Relaxed structures: K2TaNbO6

In K2TaNbO6, one O atom in 18 (next to 2 Ta) was replaced by N or Cl. All runs used one cell of 30 atoms, in which the atoms and the lattice relaxed.

N substituting for O (next to 2 Ta) in K2TaNbO6 (P4/mmm), 1 in 18, spin-polarized, relaxed in PBEsol (VASP):
{"group": "P2/m", "cell": {"a": 5.657, "b": 7.985, "c": 8.935, "beta": 108.16}, "sites": [["K", "2i", 0, 0.2519, 0], ["K", "4o", 0.3332, 0.2535, 0.6675], ["N", "1g", 0.5, 0, 0.5], ["Nb", "1e", 0.5, 0.5, 0], ["Nb", "2n", 0.1657, 0.5, 0.3329], ["O", "1c", 0, 0, 0.5], ["O", "1f", 0, 0.5, 0.5], ["O", "1h", 0.5, 0.5, 0.5], ["O", "2j", 0.5, 0.2511, 0], ["O", "2m", 0.1729, 0, 0.8355], ["O", "2m", 0.3314, 0, 0.1666], ["O", "2n", 0.1661, 0.5, 0.8334], ["O", "2n", 0.3339, 0.5, 0.1667], ["O", "4o", 0.1629, 0.2511, 0.3315], ["Ta", "1d", 0.5, 0, 0], ["Ta", "2m", 0.1664, 0, 0.3322]]}

Cl substituting for O (next to 2 Ta) in K2TaNbO6 (P4/mmm), 1 in 18, spin-polarized, relaxed in PBEsol (VASP):
{"group": "P2/m", "cell": {"a": 5.761, "b": 7.957, "c": 8.97, "beta": 105.78}, "sites": [["Cl", "1g", 0.5, 0, 0.5], ["K", "2i", 0, 0.2638, 0], ["K", "4o", 0.3392, 0.2672, 0.6704], ["Nb", "1e", 0.5, 0.5, 0], ["Nb", "2n", 0.1625, 0.5, 0.3316], ["O", "1c", 0, 0, 0.5], ["O", "1f", 0, 0.5, 0.5], ["O", "1h", 0.5, 0.5, 0.5], ["O", "2j", 0.5, 0.2488, 0], ["O", "2m", 0.1968, 0, 0.8302], ["O", "2m", 0.3024, 0, 0.1536], ["O", "2n", 0.1697, 0.5, 0.8349], ["O", "2n", 0.3327, 0.5, 0.1672], ["O", "4o", 0.1457, 0.2484, 0.3239], ["Ta", "1d", 0.5, 0, 0], ["Ta", "2m", 0.1122, 0, 0.309]]}
